Relaxed structures: MgMnTi2O6

In MgMnTi2O6, every Mn atom was replaced by Co or Zn. Each began in the structure of MgMnTi2O6, and the atoms and the lattice relaxed within its symmetry.

MgCoTi2O6 (R3), held on the lattice of MgMnTi2O6, spin-polarized, relaxed in PBE (VASP):
{"group": "R3", "cell": {"a": 5.127, "c": 14.131}, "sites": [["Co", "3a", 0, 0, 0.3556], ["Mg", "3a", 0, 0, 0.6459], ["O", "9b", 0.0171, 0.6481, 0.4201], ["O", "9b", 0.0379, 0.3501, 0.9127], ["Ti", "3a", 0, 0, 0.1439], ["Ti", "3a", 0, 0, 0.8562]]}
